Relaxed structures from a DFT study of 2H-WSe2 (P63/mmc) with Ta on 12.5% of the W sites (2.0×10²¹ cm⁻³); bulk layered crystal, periodic array of neutral dopants, at the undoped r2SCAN+rVV10 lattice

They can include metastable forms, forms that only their symmetry keeps from distorting, and reference structures, such as a clean host or a free molecule. Many lattices were held, and may come from another functional.

A doped cell (TaW7Se16, net moment 0.3 μB), relaxed in r2SCAN+rVV10 on the undoped crystal's lattice:
{"group": "P-6m2", "cell": {"a": 6.6, "c": 13.151}, "sites": [["Se", "2g", 0, 0, 0.1264], ["Se", "2h", "1/3", "2/3", 0.3731], ["Se", "6n", 0.3334, 0.1667, 0.3731], ["Se", "6n", 0.5018, 0.0035, 0.128], ["Ta", "1c", "1/3", "2/3", 0], ["W", "1b", 0, 0, 0.5], ["W", "3j", 0.3338, 0.1669, 0], ["W", "3k", 0.5, 0, 0.5]]}
